Hexagonal Ni9Zn3B2C3 from first principles

The starting structure is that of Pt9Cu3B5 (P-62m), with Pt replaced by Ni, Cu replaced by Zn, and the B on one of its sites replaced by C.

Method
VASP relaxed the atoms and the lattice in PBE, with PBE PAW potentials (B, C, Ni_pv, Zn), a 520 eV cutoff, Gaussian smearing of 0.1 eV and 4×4×10 k-points along the computed cell's own vectors. The spins are collinear and spin–orbit coupling is left out, so no moment has an orbital part. An atom's moment is the part within a sphere round it, so the atoms' moments needn't add up to the cell's.

Computing times, on virtual CPUs of a shared Intel Xeon server
Method | k-points | Work | Runs | Total CPU time
PBE (VASP) | 4×4×10 | 1 cell of 17 atoms, relaxed | 4 | 2.2 h
A total includes any relaxation, mostly from another method's geometry, and further runs for band edges, spin states, other properties or references, whose cells and meshes can differ.

The PBE formation energy is against the pure elements, each relaxed by the same method, and has no fitted corrections. In a test on known compounds, such values lay typically 0.05 eV per atom from measured enthalpies, and over 0.18 in one case of ten.

Structure
The crystal is hexagonal, P-62m (No. 189), with a = 8.246 Å, c = 2.774 Å. These and the sites are of the conventional cell, and the computed one has 17 atoms.

Element | Site | Position | Spin moment in PBE (μB)
B | 2c | 1/3, 2/3, 0 | 0.00
C | 3g | 0, 0.8064, 1/2 | 0.00
Ni | 6k | 0.2454, 0.4509, 1/2 | 0.00
Ni | 3f | 0, 0.1687, 0 | 0.00
Zn | 3f | 0, 0.4714, 0 | 0.00

Results
Property | Method and value
Net spin moment of the 17-atom cell | PBE gives 0.00 μB
Formation energy | PBE gives 0.034 eV/atom
Volume | PBE gives 9.61 Å³ per atom

In PBE the state given has no atom with a moment of 0.1 μB or more, and no gap or one of under 0.1 eV. Its spins started with sizes of 1.5 μB on Ni. The crystal was first relaxed from a start with parallel spins, and two other patterns of signs were then tried at that geometry. Both ended with much the same moments as the first. An order that wasn't tried may lie lower. The relaxation kept the symmetry of the atoms and their starting spins. Any distortions of under 0.02 Å were then averaged out.

As the formation energy is positive, the crystal is unstable against its elements in this method.